Computed properties of La2Al4SnSi3 (Amm2)

La2Al4SnSi3 was built from LaAl2Si2 (I4/mmm) by replacing 25% of the Si by Sn in an ordered pattern.

How was it computed?
The geometry is from PBEsol (our DFT code, 420 eV cutoff) under symmetry constraints. Values from the hybrid HSE06 (our DFT code), the hybrid HSE12s+SOC (our DFT code) and the machine-learned potential PET-OMat-S follow a separate relaxation.

Computing times, on virtual CPUs of a shared AMD EPYC server
Method | k-points | One run
PBEsol (our DFT code) | 6×5×6 | 35 s on 1 CPU
r2SCAN (our DFT code) | 6×5×6 | 43 s on 1 CPU
mBEEF (VASP) | 6×5×6 | not given
HSE06 (our DFT code) | 6×5×6 | 73 s on 4 CPUs
HSE12s+SOC (our DFT code) | 6×5×6 | 3.5 min on 16 CPUs
PET-OMat-S | n/a | under 1 s on 1 CPU
One run is the wall time to compute the 10-atom cell from scratch, at fixed geometry with those k-points, plus any analysis of its bands, orbitals and charges, which differs between methods.

PBEsol: This metal's shear constants change too much with the k-mesh or smearing to give. HSE06 tends to make a metal's bands too wide and its moments too large, so a GGA is often nearer to measurement. HSE12s+SOC tends to make a metal's bands too wide and its moments too large, so a GGA is often nearer to measurement. HSE12s is a refit of the screened hybrid HSE06, with more exact exchange of half the range. The density of states is a broadened average over interpolated bands, and can be 20% or more from the value at the Fermi level itself.

Where are the atoms?
data_La2Al4SnSi3
_symmetry_space_group_name_H-M 'Amm2'
_symmetry_Int_Tables_number 38
_cell_length_a 5.964
_cell_length_b 5.972
_cell_length_c 11.346
_cell_angle_alpha 90
_cell_angle_beta 90
_cell_angle_gamma 90
loop_
_atom_site_label
_atom_site_fract_x
_atom_site_fract_y
_atom_site_fract_z
Al1 0.2286 0.2394 0.245
Sn1 0.5 0 0.881
Si1 0 0 0.3944
Si2 0 0 0.6078
Si3 0.5 0 0.1285
La1 0 0 0.0017
La2 0.5 0 0.5065

What is known of its stability?
At 0 K, PBEsol finds no imaginary vibration at the zone centre. Its PBEsol energy of mixing from LaAl2Si2 and LaAl2Sn2 in the I4/mmm structure is +20 meV/atom.

What does the calculation predict?
Property | PBEsol | HSE06 | HSE12s+SOC | PET-OMat-S
Formation energy (eV/atom) | −0.371 | −0.354 | n/a | −0.341
Volume per atom (Å³) | 20.20 | 20.61 | 20.61 | 21.04
Bulk modulus (GPa) | 77 | 74 | n/a | 68
Density of states within 0.4 eV of E_F (states/eV per atom) | 0.55 | 0.44 | 0.46 | n/a

It has no band gap in PBEsol. It has none in HSE06 or HSE12s+SOC either.